Computed properties of Zn5OTe4 (I-4)

Zn5OTe4 was built from Zn5STe4 (I-4; itself made from ZnTe by substitution) by replacing S by O.

The geometry is from HSE06 (VASP, 520 eV cutoff) under symmetry constraints. Single-point runs followed with G0W0@r2SCAN (VASP). Values from r2SCAN (VASP) follow a separate relaxation.

Computing times, on virtual CPUs of a shared Intel Xeon server
Method | k-points | One run
HSE06 (VASP) | 2×2×2 | 5.3 min on 4 CPUs
r2SCAN (VASP) | 5×5×5 | 4.1 min on 6 CPUs
G0W0@r2SCAN (VASP) | 3×3×3 | 48 min on 16 CPUs
evGW0@r2SCAN (VASP) | 2×2×2 | 13 min on 16 CPUs
One run is the wall time to compute the 10-atom cell from scratch, at fixed geometry with those k-points, plus any analysis of its bands, orbitals and charges, which differs between methods. Semilocal runs correct the energies, forces and stresses of HSE06 (VASP) for a coarse k-mesh, and a single run's time leaves them out.

The G0W0@r2SCAN gap is rough, as its basis and k-mesh aren't fully converged. Spin-orbit coupling is left out of the properties listed below, though the crystal holds Te. Optical values are for the mean permittivity over polarisations, from direct transitions, broadened by 0.1 eV or more, and lack excitons, local fields and phonons. They have a k-mesh of their own (8×8×8), which can leave them a few per cent off. For G0W0@r2SCAN they come from the transitions of r2SCAN, all moved by the difference between the direct gaps, which can jump by a few tenths of an eV where that gap changes its k-point or its bands. For HSE06 they come from its own bands, often on a coarser mesh. The onset of absorption is not the band gap. In tests on known crystals, it was typically 23% too low in PBEsol and 8% too low in r2SCAN, but 9% too high with the hybrid HSE06. The HSE06 k-mesh is coarse, which can put its gap about 0.1 eV off.

The crystal is tetragonal (I-4). Its primitive cell in extended XYZ format, in Å:
10
Lattice="-4.591 4.591 2.9008 4.591 -4.591 2.9008 4.591 4.591 -2.9008" pbc="T T T"
O 4.591 0 1.45
Zn 3.828 -1.512 2.582
Zn 1.512 3.828 3.219
Zn 0 0 2.901
Zn 3.079 0.763 0.319
Zn 0.763 6.104 -0.319
Te 2.642 5.542 1.474
Te 0.951 1.949 1.426
Te 3.64 2.642 -1.474
Te 1.949 -0.951 4.375

Band gap (eV): HSE06 gives 1.46, G0W0@r2SCAN gives 1.62, r2SCAN gives 1.02
Formation energy (eV/atom): HSE06 gives −0.701, r2SCAN gives −0.686
Volume per atom (Å³): HSE06 gives 24.46, r2SCAN gives 24.17
Onset of strong absorption (10 per μm), in eV: HSE06 gives 2.65, G0W0@r2SCAN gives 2.70, r2SCAN gives 2.20

In HSE06 the gap is nearly direct; the conduction edge is mainly Zn s and Te s. The self-consistent evGW0@r2SCAN in the program VASP gives a band gap of 1.66 eV. PBEsol in the program VASP disagrees on the band gap, giving 0.56 eV.

At 0 K, the machine-learned potential SevenNet-0 finds no imaginary vibration in a supercell of 80 atoms.